Crystal record: SmNiCu4Al7 (Imm2)

The starting structure is that of YCu5Al7 (Imm2), with Y replaced by Sm, and the Cu on one of its sites replaced by Ni.

VASP relaxed the atoms and the lattice in PBE, with PBE PAW potentials (Al, Ni_pv, Cu, Sm_3), a 520 eV cutoff, Gaussian smearing of 0.1 eV and 6×6×6 k-points along the computed cell's own vectors. The spins are collinear and spin–orbit coupling is left out, so no moment has an orbital part. An atom's moment is the part within a sphere round it, so the atoms' moments needn't add up to the cell's.

Computing times, on virtual CPUs of a shared Intel Xeon server
Method | k-points | Work | Runs | Total CPU time
PBE (VASP) | 6×6×6 | 1 cell of 13 atoms, relaxed | 6 | 6.2 h
A total includes any relaxation, mostly from another method's geometry, and further runs for band edges, spin states, other properties or references, whose cells and meshes can differ.

The 4f electrons of Sm are frozen in the core, as in Sm³⁺, so no computed moment includes theirs. By Hund's rules the free ion has 0.71 μB, from spin and orbit together, and a crystal's field can lower that. The PBE formation energy is against the pure elements, each relaxed by the same method, and has no fitted corrections. In a test on known compounds, such values lay typically 0.05 eV per atom from measured enthalpies, and over 0.18 in one case of ten. It doesn't show whether the crystal is stable against other compounds.

The crystal is orthorhombic (Imm2). Its 13-atom cell in extended XYZ format, in Å:
13
Lattice="-2.5505 4.4029 4.3436 2.5505 -4.4029 4.3436 2.5505 4.4029 -4.3436" pbc="T T T"
Al 0 0 5.627
Al 0 0 2.988
Al 2.55 1.325 4.224
Al 2.55 -1.325 4.224
Al 0 4.403 2.338
Al 2.55 1.789 0.097
Al 0 2.614 4.441
Ni 2.55 0 2.033
Cu 1.263 6.571 2.19
Cu -1.263 6.571 2.19
Cu 1.263 2.235 2.19
Cu -1.263 2.235 2.19
Sm 0 0 0.016

Spin moments in μB, without the 4f electrons of Sm, in the same order of atoms:
PBE: 0.00 0.00 0.00 0.00 0.00 0.00 0.00 0.00 0.00 0.00 0.00 0.00 0.00

Property | Method and value
Net spin moment of the 13-atom cell, without the 4f electrons of Sm | PBE gives 0.00 μB
Formation energy | PBE gives −0.381 eV/atom
Volume | PBE gives 15.01 Å³ per atom

In PBE the state given has no atom with a moment of 0.1 μB or more, and no gap or one of under 0.1 eV. Its spins started with sizes of 1.5 μB on Ni. The crystal was first relaxed from a start with parallel spins, and two other patterns of signs were then tried at that geometry. Both ended with much the same moments as the first. An order that wasn't tried may lie lower. The relaxation kept the symmetry of the atoms and their starting spins. Any distortions of under 0.02 Å were then averaged out.